Relaxed structures: BiSbSe3

Sheets with different numbers of (010) layers were taken from layered BiSbSe3, stacked as in the bulk. Indices refer to the conventional cell of the ordered crystal (Pmn21). Each sheet stands free in vacuum, and its atoms and in-plane lattice relaxed.

BiSbSe3 (Pmn21), relaxed in rVV10 (our DFT code):
{"group": "Pmn2_1", "cell": {"a": 4.143, "b": 12.128, "c": 11.661}, "sites": [["Bi", "2a", 0, 0.2354, 0.1654], ["Bi", "2a", 0, 0.4021, 0.5407], ["Sb", "2a", 0, 0.7265, 0.3266], ["Sb", "2a", 0, 0.8991, 0.958], ["Se", "2a", 0, 0.0373, 0.3067], ["Se", "2a", 0, 0.1936, 0.6389], ["Se", "2a", 0, 0.3794, 0.9445], ["Se", "2a", 0, 0.5308, 0.2018], ["Se", "2a", 0, 0.6961, 0.8687], ["Se", "2a", 0, 0.8763, 0.5487]]}

BiSbSe3 (Pmn21), relaxed in LDA (CP2K):
{"group": "Pmn2_1", "cell": {"a": 4.031, "b": 11.77, "c": 11.262}, "sites": [["Bi", "2a", 0, 0.2367, 0.1667], ["Bi", "2a", 0, 0.4041, 0.5398], ["Sb", "2a", 0, 0.7311, 0.3269], ["Sb", "2a", 0, 0.9007, 0.961], ["Se", "2a", 0, 0.0357, 0.3059], ["Se", "2a", 0, 0.1925, 0.6381], ["Se", "2a", 0, 0.3797, 0.9439], ["Se", "2a", 0, 0.5305, 0.203], ["Se", "2a", 0, 0.6961, 0.8674], ["Se", "2a", 0, 0.8782, 0.5472]]}

A sheet of BiSbSe3 (Pmn21), 1 layer, relaxed in r2SCAN+D3(BJ) (our DFT code):
10
Lattice="4.0562 0 0 0 10.0012 0 0 0 18.2394" pbc="T T F"
Se 2.028 8.389 6.021
Sb 0 9.788 7.199
Se 0 4.682 7.324
Bi 2.028 6.402 8.274
Se 2.028 1.643 8.738
Se 0 8.406 9.409
Sb 0 3.521 9.882
Se 2.028 5.146 10.867
Bi 2.028 0.273 11.065
Se 0 1.755 12.256

A sheet of BiSbSe3 (Pmn21), 1 layer, relaxed in rVV10 (our DFT code):
10
Lattice="4.1343 0 0 0 10.1784 0 0 0 18.2394" pbc="T T F"
Se 2.067 8.53 5.981
Sb 0 9.948 7.198
Se 0 4.782 7.277
Bi 2.067 6.512 8.259
Se 2.067 1.697 8.692
Se 0 8.533 9.459
Sb 0 3.59 9.911
Se 2.067 5.239 10.917
Bi 2.067 0.276 11.055
Se 0 1.785 12.286

A sheet of BiSbSe3 (Pmn21), 1 layer, relaxed in LDA (CP2K):
10
Lattice="4.0105 0 0 0 9.9476 0 0 0 18.2394" pbc="T T F"
Se 2.005 8.301 6.088
Se 0 4.715 7.318
Sb 0 9.719 7.269
Bi 2.005 6.39 8.32
Se 2.005 1.648 8.66
Se 0 8.344 9.497
Sb 0 3.479 9.847
Se 2.005 5.064 10.874
Bi 2.005 0.284 10.989
Se 0 1.794 12.172

A sheet of BiSbSe3 (Pmn21), 2 layers, relaxed in r2SCAN+D3(BJ) (our DFT code):
20
Lattice="4.0334 0 0 0 11.3438 0 0 0 24.2253" pbc="T T F"
Se 2.017 9.315 6.402
Se 0 6.105 7.266
Sb 0 10.901 7.324
Se 2.017 1.645 8.523
Bi 2.017 7.379 8.589
Sb 0 3.657 9.466
Se 0 9.85 9.684
Se 2.017 5.147 10.619
Bi 2.017 0.412 10.95
Se 0 2.307 11.751
Se 2.017 7.979 12.474
Bi 0 6.084 13.276
Se 0 10.819 13.606
Se 2.017 4.178 14.541
Sb 2.017 9.329 14.759
Bi 0 1.707 15.636
Se 0 7.317 15.703
Sb 2.017 5.23 16.901
Se 2.017 0.433 16.959
Se 0 3.643 17.824

A sheet of BiSbSe3 (Pmn21), 2 layers, relaxed in rVV10 (our DFT code):
20
Lattice="4.1171 0 0 0 11.3876 0 0 0 24.2253" pbc="T T F"
Se 2.059 9.348 6.25
Se 0 6.074 7.177
Sb 0 10.924 7.257
Se 2.059 1.677 8.428
Bi 2.059 7.415 8.514
Sb 0 3.709 9.388
Se 0 9.817 9.663
Se 2.059 5.205 10.612
Bi 2.059 0.434 10.934
Se 0 2.336 11.761
Se 2.059 8.03 12.464
Bi 0 6.128 13.291
Se 0 10.899 13.614
Se 2.059 4.123 14.562
Sb 2.059 9.403 14.838
Bi 0 1.721 15.711
Se 0 7.371 15.797
Se 2.059 0.38 17.048
Sb 2.059 5.23 16.969
Se 0 3.654 17.976

A sheet of BiSbSe3 (Pmn21), 2 layers, relaxed in LDA (CP2K):
20
Lattice="4.0105 0 0 0 11.049 0 0 0 24.2253" pbc="T T F"
Se 2.005 9.036 6.461
Se 0 5.911 7.389
Sb 0 10.611 7.422
Se 2.005 1.611 8.53
Bi 2.005 7.236 8.709
Sb 0 3.602 9.438
Se 0 9.519 9.779
Se 2.005 5.02 10.683
Bi 2.005 0.423 10.998
Se 0 2.277 11.796
Se 2.005 7.801 12.429
Bi 0 5.947 13.227
Se 0 10.545 13.542
Se 2.005 3.994 14.447
Sb 2.005 9.127 14.787
Bi 0 1.712 15.516
Se 0 7.136 15.695
Se 2.005 0.386 16.836
Sb 2.005 5.086 16.804
Se 0 3.511 17.764

A sheet of BiSbSe3 (Pmn21), 3 layers, relaxed in r2SCAN+D3(BJ) (our DFT code):
30
Lattice="4.0415 0 0 0 11.4442 0 0 0 30.3697" pbc="T T F"
Se 2.021 9.315 6.449
Se 0 6.108 7.308
Sb 0 10.917 7.345
Se 2.021 1.577 8.529
Bi 2.021 7.374 8.633
Sb 0 3.621 9.485
Se 0 9.88 9.71
Se 2.021 5.102 10.631
Bi 2.021 0.338 10.944
Se 0 2.239 11.752
Se 2.021 8.017 12.501
Bi 0 6.149 13.284
Se 0 10.808 13.592
Se 2.021 4.235 14.514
Sb 2.021 9.401 14.791
Bi 0 1.884 15.38
Se 0 7.297 15.746
Se 2.021 0.559 16.691
Sb 2.021 5.265 16.911
Se 0 3.541 17.669
Se 2.021 9.285 18.651
Sb 0 11.063 19.451
Se 0 6.251 19.72
Se 2.021 1.608 20.524
Bi 2.021 7.71 20.926
Sb 0 3.99 21.736
Se 0 9.964 21.825
Bi 2.021 0.604 22.981
Se 2.021 5.248 22.975
Se 0 2.316 23.937

A sheet of BiSbSe3 (Pmn21), 3 layers, relaxed in rVV10 (our DFT code):
30
Lattice="4.1268 0 0 0 11.5221 0 0 0 30.3697" pbc="T T F"
Se 2.063 9.362 6.287
Se 0 6.099 7.218
Sb 0 10.962 7.253
Se 2.063 1.611 8.41
Bi 2.063 7.43 8.559
Sb 0 3.682 9.382
Se 0 9.88 9.666
Se 2.063 5.164 10.606
Bi 2.063 0.357 10.9
Se 0 2.265 11.737
Se 2.063 8.099 12.453
Bi 0 6.225 13.264
Se 0 10.895 13.557
Se 2.063 4.232 14.496
Sb 2.063 9.492 14.844
Bi 0 1.9 15.343
Se 0 7.377 15.806
Se 2.063 0.542 16.714
Sb 2.063 5.269 16.965
Se 0 3.522 17.753
Se 2.063 9.334 18.647
Sb 0 11.125 19.477
Se 0 6.272 19.742
Se 2.063 1.7 20.553
Bi 2.063 7.741 21.017
Sb 0 4.017 21.801
Se 0 10.005 21.918
Bi 2.063 0.629 23.057
Se 2.063 5.315 23.081
Se 0 2.328 24.083

A sheet of BiSbSe3 (Pmn21), 3 layers, relaxed in LDA (CP2K):
30
Lattice="4.018 0 0 0 11.1601 0 0 0 30.3697" pbc="T T F"
Se 2.009 9.048 6.587
Se 0 5.929 7.514
Sb 0 10.642 7.518
Se 2.009 1.549 8.617
Bi 2.009 7.249 8.836
Sb 0 3.584 9.525
Se 0 9.566 9.878
Se 2.009 4.986 10.772
Bi 2.009 0.357 11.071
Se 0 2.217 11.866
Se 2.009 7.856 12.538
Bi 0 6.022 13.312
Se 0 10.545 13.612
Se 2.009 4.087 14.52
Sb 2.009 9.199 14.91
Bi 0 1.863 15.329
Se 0 7.134 15.812
Se 2.009 0.512 16.687
Sb 2.009 5.138 16.935
Se 0 3.404 17.699
Se 2.009 9.022 18.507
Sb 0 10.793 19.291
Se 0 6.079 19.557
Se 2.009 1.628 20.346
Bi 2.009 7.5 20.848
Sb 0 3.849 21.482
Se 0 9.684 21.684
Bi 2.009 0.587 22.805
Se 2.009 5.098 22.776
Se 0 2.274 23.759
